Relaxed structures: NbWSe4

In NbWSe4, one W atom in 4 was replaced by V, Mo or Sb. All runs used one cell of 24 atoms, in which the atoms and the lattice relaxed.

NbWSe4 (P-6m2), relaxed in r2SCAN+rVV10:
{"group": "P-6m2", "cell": {"a": 3.38, "c": 12.999}, "sites": [["Nb", "1c", "1/3", "2/3", 0], ["Se", "2h", "1/3", "2/3", 0.3741], ["Se", "2i", "2/3", "1/3", 0.1301], ["W", "1f", "2/3", "1/3", 0.5]]}

V substituting for W in NbWSe4 (P-6m2), 1 in 4, relaxed in r2SCAN+rVV10:
{"group": "P-6m2", "cell": {"a": 6.78, "c": 12.927}, "sites": [["Nb", "1c", "1/3", "2/3", 0], ["Nb", "3j", 0.3243, 0.1621, 0], ["Se", "2g", 0, 0, 0.1337], ["Se", "2h", "1/3", "2/3", 0.3741], ["Se", "6n", 0.3286, 0.1643, 0.3763], ["Se", "6n", 0.5007, 0.0014, 0.1294], ["V", "1b", 0, 0, 0.5], ["W", "3k", 0.5001, 0.0003, 0.5]]}

V substituting for W in NbWSe4 (P-6m2), 1 in 4, relaxed in rVV10:
{"group": "P-6m2", "cell": {"a": 6.87, "c": 12.999}, "sites": [["Nb", "1c", "1/3", "2/3", 0], ["Nb", "3j", 0.3366, 0.1683, 0], ["Se", "2g", 0, 0, 0.1309], ["Se", "2h", "1/3", "2/3", 0.3722], ["Se", "6n", 0.0004, 0.5002, 0.1327], ["Se", "6n", 0.3283, 0.1641, 0.3744], ["V", "1b", 0, 0, 0.5], ["W", "3k", 0.5002, 0.0005, 0.5]]}

Mo substituting for W in NbWSe4 (P-6m2), 1 in 4, relaxed in r2SCAN+rVV10:
{"group": "P-6m2", "cell": {"a": 6.767, "c": 12.983}, "sites": [["Mo", "1b", 0, 0, 0.5], ["Nb", "1c", "1/3", "2/3", 0], ["Nb", "3j", 0.3434, 0.1717, 0], ["Se", "2g", 0, 0, 0.1266], ["Se", "2h", "1/3", "2/3", 0.3746], ["Se", "6n", 0.0017, 0.5008, 0.1312], ["Se", "6n", 0.3337, 0.1669, 0.3741], ["W", "3k", 0.5008, 0.0015, 0.5]]}

Sb substituting for W in NbWSe4 (P-6m2), 1 in 4, relaxed in r2SCAN+rVV10:
{"group": "P-6m2", "cell": {"a": 6.95, "c": 12.844}, "sites": [["Nb", "1c", "1/3", "2/3", 0], ["Nb", "3j", 0.3456, 0.1728, 0], ["Sb", "1b", 0, 0, 0.5], ["Se", "2g", 0, 0, 0.1252], ["Se", "2h", "1/3", "2/3", 0.3772], ["Se", "6n", 0.0025, 0.5012, 0.1302], ["Se", "6n", 0.3544, 0.1772, 0.3709], ["W", "3k", 0.5041, 0.0082, 0.5]]}

Sb substituting for W in NbWSe4 (P-6m2), 1 in 4, relaxed in rVV10:
{"group": "P-6m2", "cell": {"a": 7.055, "c": 12.873}, "sites": [["Nb", "1c", "1/3", "2/3", 0], ["Nb", "3j", 0.344, 0.172, 0], ["Sb", "1b", 0, 0, 0.5], ["Se", "2g", 0, 0, 0.1275], ["Se", "2h", "1/3", "2/3", 0.3755], ["Se", "6n", 0.0022, 0.5011, 0.1319], ["Se", "6n", 0.3566, 0.1783, 0.3678], ["W", "3k", 0.5048, 0.0097, 0.5]]}
